Relaxed structures: RbNiCl3

One point defect at a time was put into RbNiCl3: Cl vacancy; Rb vacancy; Ni interstitial. The perfect cell has 30 atoms. Its lattice was held, and the atoms relaxed.

RbNiCl3 (P63/mmc), spin-polarized, relaxed in PBE (VASP):
{"group": "P6_3/mmc", "cell": {"a": 7.097, "c": 5.968}, "sites": [["Cl", "6h", 0.1542, 0.3084, 0.25], ["Ni", "2a", 0, 0, 0], ["Rb", "2d", "1/3", "2/3", 0.75]]}

A neutral Cl vacancy in RbNiCl3 (P63/mmc), 30-atom cell, spin-polarized, relaxed in PBE (VASP):
{"group": "C2", "cell": {"a": 13.886, "b": 12.292, "c": 9.272, "beta": 99.32}, "sites": [["Cl", "2b", 0, 0.2373, 0.5], ["Cl", "4c", 0.0762, 0.6539, 0.1534], ["Cl", "4c", 0.0771, 0.0066, 0.6529], ["Cl", "4c", 0.0864, 0.5033, 0.6886], ["Cl", "4c", 0.0891, 0.1625, 0.1769], ["Cl", "4c", 0.1656, 0.9288, 0.3272], ["Cl", "4c", 0.1716, 0.7461, 0.8274], ["Cl", "4c", 0.2375, 0.5058, 0.9911], ["Cl", "4c", 0.2448, 0.1571, 0.4868], ["Ni", "4c", 0.0833, 0.0833, 0.4144], ["Ni", "4c", 0.0841, 0.5944, 0.9163], ["Ni", "4c", 0.248, 0.5839, 0.7546], ["Rb", "2a", 0, 0.9161, 0], ["Rb", "2b", 0, 0.7476, 0.5], ["Rb", "4c", 0.172, 0.4137, 0.3455], ["Rb", "4c", 0.1755, 0.2453, 0.8294]]}

A neutral Rb vacancy in RbNiCl3 (P63/mmc), 30-atom cell, spin-polarized, relaxed in PBE (VASP):
{"group": "R32", "cell": {"a": 12.292, "c": 17.903}, "sites": [["Cl", "9d", 0, 0.491, 0], ["Cl", "9e", 0, 0.178, 0.5], ["Cl", "18f", 0.0029, 0.1845, 0.167], ["Cl", "18f", 0.0051, 0.4857, 0.3336], ["Ni", "18f", 0.0008, 0.3357, 0.0831], ["Rb", "6c", 0, 0, 0.3321], ["Rb", "9e", 0, 0.66, 0.5]]}

A neutral Ni interstitial in RbNiCl3 (P63/mmc), 30-atom cell, spin-polarized, relaxed in PBE (VASP):
31
Lattice="-3.5484 -6.1461 5.9676 7.0969 0 5.9676 -3.5484 6.1461 5.9676" pbc="T T T"
Ni -0.113 -0.07 2.936
Cl -0.091 -1.998 4.39
Cl -1.776 0.857 4.397
Cl 1.54 0.884 4.399
Ni -0.122 -0.087 5.866
Ni 6.993 -0.055 5.973
Cl 1.54 -1.072 7.316
Cl -1.798 -1.027 7.289
Cl -0.082 1.839 7.305
Rb 3.457 1.923 7.289
Cl -3.687 -4.286 7.449
Rb -0.211 -4.127 7.396
Cl 5.333 -1.028 7.439
Cl -1.995 5.152 7.442
Rb -3.453 2.109 7.552
Ni -0.074 -0.064 8.771
Cl 1.695 0.928 10.085
Rb -3.862 -2.243 10.238
Cl -0.193 -2.013 10.216
Cl -1.781 0.88 10.216
Rb 3.525 -2.152 10.422
Cl 1.775 -5.223 10.495
Cl -5.528 0.894 10.52
Rb -0.136 4.097 10.512
Cl 3.418 4.165 10.497
Ni -1.191 -0.675 11.704
Ni 0.934 0.592 12.072
Cl 1.568 -0.971 13.541
Cl -0.077 1.889 13.578
Cl -1.907 -1.091 13.691
Ni -0.15 -0.077 15.004
